Relaxed structures: SnO2

One point defect at a time was put into SnO2: Sn vacancy; Li interstitial. The perfect cell has 30 atoms. Its lattice was held, and the atoms relaxed.

A neutral Sn vacancy in SnO2 (I41/amd), 30-atom cell, spin-polarized, relaxed in PBE (VASP):
{"group": "I-4", "cell": {"a": 9.07, "c": 10.378}, "sites": [["O", "4e", 0, 0, 0.26], ["O", "4f", 0, 0.5, 0.5471], ["O", "8g", 0.0886, 0.2954, 0.7037], ["O", "8g", 0.0991, 0.2917, 0.2926], ["O", "8g", 0.1004, 0.7949, 0.0449], ["O", "8g", 0.1068, 0.79, 0.451], ["Sn", "2d", 0, 0.5, 0.75], ["Sn", "8g", 0.0961, 0.297, 0.4989], ["Sn", "8g", 0.1038, 0.8006, 0.2437]]}

A neutral Li interstitial in SnO2 (I41/amd), 30-atom cell, relaxed in PBE (VASP):
31
Lattice="-2.0281 6.0842 -5.1888 6.0842 2.0281 -5.1888 -6.0842 -2.0281 -5.1888" pbc="T T T"
Sn -2.044 4.056 -12.94
O -0.03 4.112 -12.45
O -6.105 4.084 -10.834
O -2.044 4.056 -10.812
Sn -0.021 0.006 -10.344
Sn -4.078 4.051 -10.347
Sn -0.01 4.062 -10.347
O 0.013 2.033 -9.857
O -4.133 2.029 -9.844
O 0.046 6.083 -9.845
O -4.072 0 -8.229
O -0.071 -0.014 -8.241
O -3.931 4.062 -8.21
O -0.157 4.05 -8.21
O 4.096 4.07 -8.241
Sn 0.014 1.98 -7.756
Li -2.044 4.056 -7.75
Sn -4.12 1.998 -7.746
Sn 0.033 6.114 -7.746
O 2.012 2.028 -7.273
O -2.05 2.169 -7.292
O -2.038 5.944 -7.293
O 2.027 6.029 -7.261
O -0.017 1.966 -5.658
O 4.042 2.089 -5.657
O -4.067 1.999 -5.645
Sn -2.038 2.022 -5.155
Sn 2.012 2.028 -5.156
O -2.073 -0.005 -4.668
O -2.044 4.056 -4.69
Sn -2.074 0.048 -2.567
